Ta2MoWN4 (P-6m2)

This crystal was modelled from TaMoN2 (P-6m2; itself made from TaN by substitution) by making a 1 + 1 superlattice of Mo and W (0001) planes.

How was it computed?
We optimised the atoms and lattice with plane-wave r2SCAN in VASP, keeping the symmetry. For comparison we relaxed it with PBEsol (VASP) and the machine-learned potential PET-OMat-S.

Computing times, on virtual CPUs of a shared server
Method | k-points | One run
r2SCAN (VASP) | 14×14×3 | not given
r2SCAN (GPAW) | 14×14×3 | 12 min on 8 CPUs
PBEsol (VASP) | 14×14×3 | not given
rSCAN (VASP) | 14×14×3 | not given
PET-OMat-S | n/a | under 1 s on 1 CPU
One run is the wall time to compute the 8-atom cell from scratch, at fixed geometry with those k-points, plus any analysis of its bands, orbitals and charges, which differs between methods.

The density of states is a broadened average over interpolated bands, and can be 20% or more from the value at the Fermi level itself.

Where are the atoms?
The crystal is hexagonal, P-6m2 (No. 187), with a = 2.906 Å, c = 11.501 Å. Its sites are N 2g (0, 0, 0.1228), 2g (0, 0, 0.3741); W 1c (1/3, 2/3, 0); Mo 1d (1/3, 2/3, 1/2); Ta 2h (1/3, 2/3, 0.2509).

What does the calculation predict?
Property | Method and value
Formation energy (eV/atom) | r2SCAN gives −0.791, PBEsol gives −0.855, PET-OMat-S gives −0.732
Volume per atom (Å³) | r2SCAN gives 10.51, PBEsol gives 10.34, PET-OMat-S gives 10.62
Bulk modulus (GPa) | PET-OMat-S gives 349
Density of states within 0.4 eV of E_F (states/eV per atom) | r2SCAN gives 0.41, PBEsol gives 0.41

It has no band gap in r2SCAN, and the states at the Fermi level are mainly Mo d, Ta d and W d.

What is known of its stability?
At 0 K, PET-OMat-S finds no imaginary vibration in a supercell of 32 atoms.